Relaxed structures: AlB3N4

In AlB3N4, every Al atom was replaced by Sc, In or Sb. Each began in the structure of AlB3N4, and the atoms and the lattice relaxed within its symmetry.

SbB3N4 (Imm2), unstable to distortion according to a learned potential, relaxed in PBE+D3(BJ) (VASP):
{"group": "Imm2", "cell": {"a": 2.637, "b": 12.881, "c": 6.15}, "sites": [["B", "2b", 0, 0.5, 0.8523], ["B", "4d", 0, 0.2399, 0.2351], ["N", "2a", 0, 0, 0.244], ["N", "2b", 0, 0.5, 0.0853], ["N", "4d", 0, 0.2559, 0.7367], ["Sb", "2a", 0, 0, 0.8749]]}

SbB3N4 (Imm2), held on the lattice of AlB3N4, relaxed in PBE+D3(BJ) (VASP):
{"group": "Imm2", "cell": {"a": 2.638, "b": 13.252, "c": 4.705}, "sites": [["B", "2b", 0, 0.5, 0.0701], ["B", "4d", 0, 0.2462, 0.9477], ["N", "2a", 0, 0, 0.6444], ["N", "2b", 0, 0.5, 0.7978], ["N", "4d", 0, 0.2499, 0.2797], ["Sb", "2a", 0, 0, 0.0328]]}
